Relaxed structures: YSi3

The amount of Hf in YSi3 was varied, by putting it in place of one Y atom (site 1 of 2) in cells of 32 and 16 atoms. In each cell the atoms and the lattice relaxed.

Hf substituting for Y (site 1 of 2) in YSi3 (I4/mmm), 12.5% Hf, relaxed in r2SCAN (our DFT code):
{"group": "P-4m2", "cell": {"a": 7.217, "c": 10.665}, "sites": [["Hf", "1b", 0.5, 0.5, 0], ["Si", "4j", 0, 0.172, 0.2472], ["Si", "4k", 0.3299, 0.5, 0.245], ["Si", "8l", 0.183, 0.3175, 0.6444], ["Si", "8l", 0.1999, 0.3097, 0.8714], ["Y", "1a", 0, 0, 0], ["Y", "1c", 0.5, 0.5, 0.5], ["Y", "1d", 0, 0, 0.5], ["Y", "2g", 0, 0.5, 0.0764], ["Y", "2g", 0, 0.5, 0.4194]]}

Hf substituting for Y (site 1 of 2) in YSi3 (I4/mmm), 12.5% Hf, relaxed in PBEsol (VASP):
{"group": "P-4m2", "cell": {"a": 7.156, "c": 10.545}, "sites": [["Hf", "1b", 0.5, 0.5, 0], ["Si", "4j", 0, 0.1735, 0.2477], ["Si", "4k", 0.3283, 0.5, 0.2457], ["Si", "8l", 0.1842, 0.3166, 0.641], ["Si", "8l", 0.1969, 0.3113, 0.8734], ["Y", "1a", 0, 0, 0], ["Y", "1c", 0.5, 0.5, 0.5], ["Y", "1d", 0, 0, 0.5], ["Y", "2g", 0, 0.5, 0.0784], ["Y", "2g", 0, 0.5, 0.4193]]}

Hf substituting for Y (site 1 of 2) in YSi3 (I4/mmm), 12.5% Hf, relaxed in HSE06 (our DFT code):
{"group": "P-4m2", "cell": {"a": 7.195, "c": 10.646}, "sites": [["Hf", "1b", 0.5, 0.5, 0], ["Si", "4j", 0, 0.1718, 0.2472], ["Si", "4k", 0.3299, 0.5, 0.2451], ["Si", "8l", 0.1824, 0.3179, 0.6434], ["Si", "8l", 0.1967, 0.3109, 0.8705], ["Y", "1a", 0, 0, 0], ["Y", "1c", 0.5, 0.5, 0.5], ["Y", "1d", 0, 0, 0.5], ["Y", "2g", 0, 0.5, 0.0774], ["Y", "2g", 0, 0.5, 0.4184]]}

Hf substituting for Y (site 1 of 2) in YSi3 (I4/mmm), 25% Hf, relaxed in r2SCAN (our DFT code):
{"group": "I-4m2", "cell": {"a": 7.225, "c": 10.477}, "sites": [["Hf", "2d", 0, 0.5, 0.75], ["Si", "8i", 0, 0.3297, 0.9974], ["Si", "16j", 0.1878, 0.1965, 0.6171], ["Y", "2c", 0, 0.5, 0.25], ["Y", "4e", 0, 0, 0.1717]]}

Hf substituting for Y (site 1 of 2) in YSi3 (I4/mmm), 25% Hf, relaxed in PBEsol (VASP):
{"group": "I-4m2", "cell": {"a": 7.168, "c": 10.365}, "sites": [["Hf", "2d", 0, 0.5, 0.75], ["Si", "8i", 0, 0.3282, 0.9978], ["Si", "16j", 0.1872, 0.194, 0.6198], ["Y", "2c", 0, 0.5, 0.25], ["Y", "4e", 0, 0, 0.17]]}

Hf substituting for Y (site 1 of 2) in YSi3 (I4/mmm), 25% Hf, relaxed in HSE06 (our DFT code):
{"group": "I-4m2", "cell": {"a": 7.2, "c": 10.474}, "sites": [["Hf", "2d", 0, 0.5, 0.75], ["Si", "8i", 0, 0.3296, 0.9976], ["Si", "16j", 0.1866, 0.1937, 0.6169], ["Y", "2c", 0, 0.5, 0.25], ["Y", "4e", 0, 0, 0.1703]]}
